Relaxed structures: InGaPAs

In InGaPAs, one Ga atom in 9 (next to 4 As) was replaced by Si, Zn or Ge. All runs used one cell of 36 atoms, in which the atoms and the lattice relaxed.

Si substituting for Ga (next to 4 As) in InGaPAs (P3m1), 1 in 9, relaxed in PBEsol (VASP):
{"group": "P31m", "cell": {"a": 7.055, "c": 20.099}, "sites": [["As", "1a", 0, 0, 0.2887], ["As", "1a", 0, 0, 0.6244], ["As", "2b", "1/3", "2/3", 0.2921], ["As", "2b", "1/3", "2/3", 0.6224], ["As", "3c", 0, 0.3239, 0.1301], ["Ga", "1a", 0, 0, 0.8337], ["Ga", "2b", "1/3", "2/3", 0.1706], ["Ga", "2b", "1/3", "2/3", 0.8359], ["Ga", "3c", 0, 0.3348, 0.3304], ["In", "1a", 0, 0, 0.4946], ["In", "2b", "1/3", "2/3", 0.4923], ["In", "3c", 0, 0.33, 0.9975], ["In", "3c", 0, 0.3351, 0.6746], ["P", "1a", 0, 0, 0.9518], ["P", "2b", "1/3", "2/3", 0.9548], ["P", "3c", 0, 0.3312, 0.4476], ["P", "3c", 0, 0.3343, 0.8014], ["Si", "1a", 0, 0, 0.1694]]}

Zn substituting for Ga (next to 4 As) in InGaPAs (P3m1), 1 in 9, relaxed in PBEsol (VASP):
{"group": "P31m", "cell": {"a": 7.014, "c": 20.23}, "sites": [["As", "1a", 0, 0, 0.289], ["As", "1a", 0, 0, 0.6218], ["As", "2b", "1/3", "2/3", 0.2897], ["As", "2b", "1/3", "2/3", 0.6228], ["As", "3c", 0, 0.3315, 0.1294], ["Ga", "1a", 0, 0, 0.8381], ["Ga", "2b", "1/3", "2/3", 0.1671], ["Ga", "2b", "1/3", "2/3", 0.837], ["Ga", "3c", 0, 0.3306, 0.3303], ["In", "1a", 0, 0, 0.4918], ["In", "2b", "1/3", "2/3", 0.4931], ["In", "3c", 0, 0.3324, 0.6761], ["In", "3c", 0, 0.3352, 0.0003], ["P", "1a", 0, 0, 0.9544], ["P", "2b", "1/3", "2/3", 0.953], ["P", "3c", 0, 0.3328, 0.8013], ["P", "3c", 0, 0.3344, 0.4477], ["Zn", "1a", 0, 0, 0.1686]]}

Ge substituting for Ga (next to 4 As) in InGaPAs (P3m1), 1 in 9, spin-polarized, relaxed in PBEsol (VASP):
{"group": "P31m", "cell": {"a": 7.068, "c": 20.143}, "sites": [["As", "1a", 0, 0, 0.3764], ["As", "1a", 0, 0, 0.7077], ["As", "2b", "1/3", "2/3", 0.3767], ["As", "2b", "1/3", "2/3", 0.7077], ["As", "3c", 0, 0.661, 0.8714], ["Ga", "1a", 0, 0, 0.1651], ["Ga", "2b", "1/3", "2/3", 0.165], ["Ga", "2b", "1/3", "2/3", 0.8293], ["Ga", "3c", 0, 0.6648, 0.6685], ["Ge", "1a", 0, 0, 0.832], ["In", "1a", 0, 0, 0.5062], ["In", "2b", "1/3", "2/3", 0.5067], ["In", "3c", 0, 0.6664, 0.3255], ["In", "3c", 0, 0.6666, 0.0032], ["P", "1a", 0, 0, 0.0468], ["P", "2b", "1/3", "2/3", 0.0469], ["P", "3c", 0, 0.6665, 0.1989], ["P", "3c", 0, 0.6672, 0.5515]]}
